Relaxed structures: In2CTe

Biaxial strain was applied to In2CTe in the (0001) plane. Positive strain is tensile. Indices refer to the conventional cell of the ordered crystal (R3m). The atoms and the rest of the lattice relaxed, so that the only stress is the imposed one.

In2CTe (R3m), -2% biaxial strain in the (0001) plane, relaxed in PBE (VASP):
{"group": "R3m", "cell": {"a": 3.932, "c": 22.33}, "sites": [["C", "3a", 0, 0, 0.5014], ["In", "3a", 0, 0, 0.4029], ["In", "3a", 0, 0, 0.8509], ["Te", "3a", 0, 0, 0.9947]]}

In2CTe (R3m), -1% biaxial strain in the (0001) plane, relaxed in PBE (VASP):
{"group": "R3m", "cell": {"a": 3.973, "c": 22.219}, "sites": [["C", "3a", 0, 0, 0.4984], ["In", "3a", 0, 0, 0.1492], ["In", "3a", 0, 0, 0.5974], ["Te", "3a", 0, 0, 0.0051]]}

In2CTe (R3m), +1% biaxial strain in the (0001) plane, relaxed in PBE (VASP):
{"group": "R3m", "cell": {"a": 4.053, "c": 21.999}, "sites": [["C", "3a", 0, 0, 0.502], ["In", "3a", 0, 0, 0.4019], ["In", "3a", 0, 0, 0.8508], ["Te", "3a", 0, 0, 0.9953]]}

In2CTe (R3m), +2% biaxial strain in the (0001) plane, relaxed in PBE (VASP):
{"group": "R3m", "cell": {"a": 4.093, "c": 21.891}, "sites": [["C", "3a", 0, 0, 0.5021], ["In", "3a", 0, 0, 0.4016], ["In", "3a", 0, 0, 0.8509], ["Te", "3a", 0, 0, 0.9954]]}

In2CTe (R3m), +2% biaxial strain in the (0001) plane, other dimensions held, relaxed in PBE (VASP):
{"group": "R3m", "cell": {"a": 4.093, "c": 22.109}, "sites": [["C", "3a", 0, 0, 0.5017], ["In", "3a", 0, 0, 0.4018], ["In", "3a", 0, 0, 0.8504], ["Te", "3a", 0, 0, 0.9961]]}
